Orthorhombic Pt3Ni4 from first principles

The starting structure is a calculated one from the Alexandria database (agm003289910).

Method
r2SCAN: meta-GGA DFT (VASP), gave the structure
PBEsol: plane-wave DFT (VASP), relaxed for itself

Computing times, on virtual CPUs of a shared Intel Xeon server
Method | k-points | One run
r2SCAN (VASP) | 14×14×14 | 10 min on 16 CPUs
PBEsol (VASP) | 14×14×14 | 4.2 min on 12 CPUs
MS-B86bl (VASP) | 14×14×14 | 12 min on 16 CPUs
One run is the wall time to compute the 7-atom cell from scratch, at fixed geometry with those k-points, plus any analysis of its bands, orbitals and charges, which differs between methods.

r2SCAN tends to overstate a metal's moments. The density of states is a broadened average over interpolated bands, and can be 20% or more from the value at the Fermi level itself. The spins were started parallel.

Structure
The crystal is orthorhombic (Immm). Its primitive cell in POSCAR format:
Pt3Ni4
1.0
-2.6995 0 0
0 3.5686 0
1.3498 -1.7843 -9.2996
Ni Pt
4 3
Direct
0.717 0.717 0.434
0.283 0.283 0.566
0.5733 0.5733 0.1465
0.4267 0.4267 0.8535
0 0 0
0.8536 0.8536 0.7073
0.1464 0.1464 0.2927

Properties
Property | r2SCAN | PBEsol
Formation energy (eV/atom) | −0.118 | −0.080
Spin moment per atom (μB) | 0.65 | 0.51
Volume per atom (Å³) | 12.80 | 12.50
Density of states within 0.4 eV of E_F (states/eV per atom) | 1.06 | 1.51

It has no band gap in r2SCAN, and the states at the Fermi level are mainly Ni d and Pt d.